Relaxed structures: CePd2Si2

Films of CePd2Si2 with (100) faces were cut to different thicknesses. Each has the bulk's composition, and bare surfaces. The in-plane lattice was held at the bulk's, and all atoms relaxed.

CePd2Si2 (I4/mmm), spin-polarized, relaxed in PBEsol:
{"group": "I4/mmm", "cell": {"a": 4.133, "c": 9.986}, "sites": [["Ce", "2a", 0, 0, 0], ["Pd", "4d", 0, 0.5, 0.25], ["Si", "4e", 0, 0, 0.383]]}

The (100) surface of CePd2Si2 (I4/mmm), 4.1 Å film, spin-polarized, relaxed in PBEsol:
10
Lattice="9.9864 0 0 0 4.1333 0 0 0 15.0654" pbc="T T F"
Si 1.221 2.067 6.39
Si 8.765 2.067 6.39
Pd 2.399 0 6.635
Pd 7.588 0 6.635
Ce 4.993 2.067 6.817
Ce 0 0 8.248
Pd 2.594 2.067 8.431
Pd 7.392 2.067 8.431
Si 3.772 0 8.675
Si 6.214 0 8.675

The (100) surface of CePd2Si2 (I4/mmm), 6.2 Å film, spin-polarized, relaxed in PBEsol:
15
Lattice="9.9864 0 0 0 4.1333 0 0 0 17.1308" pbc="T T F"
Si 1.214 2.067 6.407
Si 8.772 2.067 6.407
Ce 4.993 2.067 6.581
Pd 2.373 0 6.669
Pd 7.613 0 6.669
Ce 0 0 8.565
Si 3.831 0 8.565
Si 6.156 0 8.565
Pd 2.493 2.067 8.565
Pd 7.493 2.067 8.565
Pd 2.373 0 10.462
Pd 7.613 0 10.462
Ce 4.993 2.067 10.55
Si 1.214 2.067 10.723
Si 8.772 2.067 10.723

The (100) surface of CePd2Si2 (I4/mmm), 8.3 Å film, spin-polarized, relaxed in PBEsol:
20
Lattice="9.9864 0 0 0 4.1333 0 0 0 19.1962" pbc="T T F"
Si 1.228 2.067 6.421
Si 8.758 2.067 6.421
Ce 4.993 2.067 6.6
Pd 2.39 0 6.675
Pd 7.596 0 6.675
Ce 0 0 8.494
Si 3.834 0 8.585
Si 6.153 0 8.585
Pd 2.503 2.067 8.571
Pd 7.483 2.067 8.571
Pd 2.49 0 10.626
Pd 7.496 0 10.626
Si 1.159 2.067 10.612
Si 8.827 2.067 10.612
Ce 4.993 2.067 10.702
Pd 2.603 2.067 12.521
Pd 7.384 2.067 12.521
Ce 0 0 12.596
Si 3.765 0 12.775
Si 6.221 0 12.775
